Relaxed structures: PdAu

Biaxial strain was applied to PdAu in the (10-10) plane. Positive strain is tensile. Indices refer to the conventional cell of the ordered crystal (R-3m). On the cubic axes of the simpler crystal in which Pd and Au aren't told apart, (10-10) is of the type {211}. The atoms and the rest of the lattice relaxed, so that the only stress is the imposed one.

PdAu (R-3m), +1.2% biaxial strain in the (10-10) plane, relaxed in PBEsol (VASP):
{"group": "C2/m", "cell": {"a": 4.813, "b": 2.854, "c": 4.875, "beta": 108.44}, "sites": [["Au", "2a", 0, 0, 0], ["Pd", "2d", 0, 0.5, 0.5]]}

PdAu (R-3m), +2.4% biaxial strain in the (10-10) plane, relaxed in PBEsol (VASP):
{"group": "C2/m", "cell": {"a": 4.75, "b": 2.888, "c": 4.898, "beta": 107.23}, "sites": [["Au", "2a", 0, 0, 0], ["Pd", "2d", 0, 0.5, 0.5]]}

PdAu (R-3m), +2.4% biaxial strain in the (10-10) plane, relaxed in PBE (CP2K):
{"group": "C2/m", "cell": {"a": 4.843, "b": 2.942, "c": 4.994, "beta": 107.46}, "sites": [["Au", "2a", 0, 0, 0], ["Pd", "2d", 0, 0.5, 0.5]]}

PdAu (R-3m), +3.6% biaxial strain in the (10-10) plane, relaxed in PBEsol (VASP):
{"group": "C2/m", "cell": {"a": 4.692, "b": 2.922, "c": 4.919, "beta": 105.88}, "sites": [["Au", "2a", 0, 0, 0], ["Pd", "2d", 0, 0.5, 0.5]]}

PdAu (R-3m), +3.6% biaxial strain in the (10-10) plane, relaxed in LDA (Quantum ESPRESSO):
{"group": "C2/m", "cell": {"a": 4.649, "b": 2.896, "c": 4.884, "beta": 106.08}, "sites": [["Au", "2a", 0, 0, 0], ["Pd", "2d", 0, 0.5, 0.5]]}

PdAu (R-3m), +3.6% biaxial strain in the (10-10) plane, relaxed in PBE (CP2K):
{"group": "C2/m", "cell": {"a": 4.785, "b": 2.977, "c": 5.022, "beta": 106.38}, "sites": [["Au", "2a", 0, 0, 0], ["Pd", "2d", 0, 0.5, 0.5]]}

PdAu (R-3m), +3.6% biaxial strain in the (10-10) plane, other dimensions held, relaxed in PBEsol (VASP):
{"group": "C2/m", "cell": {"a": 4.885, "b": 2.922, "c": 5.007, "beta": 108.98}, "sites": [["Au", "2a", 0, 0, 0], ["Pd", "2d", 0, 0.5, 0.5]]}

PdAu (R-3m), +3.6% biaxial strain in the (10-10) plane, other dimensions held, relaxed in PBE (CP2K):
{"group": "C2/m", "cell": {"a": 4.977, "b": 2.977, "c": 5.098, "beta": 108.99}, "sites": [["Au", "2a", 0, 0, 0], ["Pd", "2d", 0, 0.5, 0.5]]}
